Relaxed structures: Pt2Ge

Films of Pt2Ge with (10-10) faces were cut to different thicknesses. Each has the bulk's composition, and bare surfaces. The in-plane lattice was held at the bulk's, and all atoms relaxed.

Pt2Ge (P-62m), relaxed in PBE (GPAW):
{"group": "P-62m", "cell": {"a": 6.809, "c": 3.547}, "sites": [["Ge", "1b", 0, 0, 0.5], ["Ge", "2c", "1/3", "2/3", 0], ["Pt", "3f", 0, 0.2823, 0], ["Pt", "3g", 0, 0.6207, 0.5]]}

The (10-10) surface of Pt2Ge (P-62m), 5.9 Å film, relaxed in PBE (GPAW):
9
Lattice="6.8085 0 0 0 3.5467 0 0 0 17.4725" pbc="T T F"
Ge 0.032 0 6.691
Pt 5.132 1.773 6.677
Pt 2.471 0 7.053
Pt 4.872 0 8.736
Pt 0.59 1.773 8.736
Ge 3.1 1.773 8.736
Pt 2.471 0 10.42
Ge 0.032 0 10.781
Pt 5.132 1.773 10.795

The (10-10) surface of Pt2Ge (P-62m), 11.8 Å film, relaxed in PBE (GPAW):
18
Lattice="6.8085 0 0 0 3.5467 0 0 0 23.3689" pbc="T T F"
Ge 0.099 0 6.628
Pt 5.081 1.773 6.721
Pt 2.653 0 7.048
Pt 0.713 1.773 8.396
Ge 3.357 1.773 8.665
Pt 5.287 0 8.923
Pt 2.267 0 10.226
Ge 6.691 0 10.859
Pt 4.49 1.773 11.067
Pt 1.086 1.773 12.302
Ge 3.287 0 12.51
Pt 5.672 0 13.143
Pt 1.883 0 14.446
Ge 6.761 1.773 14.704
Pt 4.117 1.773 14.973
Pt 6.058 0 16.32
Pt 1.677 1.773 16.647
Ge 3.503 0 16.741

The (10-10) surface of Pt2Ge (P-62m), 17.7 Å film, relaxed in PBE (GPAW):
27
Lattice="6.8085 0 0 0 3.5467 0 0 0 29.2652" pbc="T T F"
Ge 0.205 0 6.661
Pt 5.207 1.773 6.712
Pt 2.743 0 7.076
Pt 0.794 1.773 8.488
Ge 3.395 1.773 8.7
Pt 5.289 0 8.87
Pt 2.317 0 10.33
Ge 6.731 0 10.777
Pt 4.523 1.773 11.037
Pt 1.158 1.773 12.351
Ge 3.278 0 12.639
Pt 5.727 0 13.016
Pt 1.808 0 14.633
Pt 4.077 1.773 14.633
Ge 6.703 1.773 14.633
Pt 5.727 0 16.249
Ge 3.278 0 16.626
Pt 1.158 1.773 16.914
Pt 4.523 1.773 18.228
Ge 6.731 0 18.488
Pt 2.317 0 18.935
Pt 5.289 0 20.395
Ge 3.395 1.773 20.565
Pt 0.794 1.773 20.778
Pt 2.743 0 22.189
Ge 0.205 0 22.604
Pt 5.207 1.773 22.553
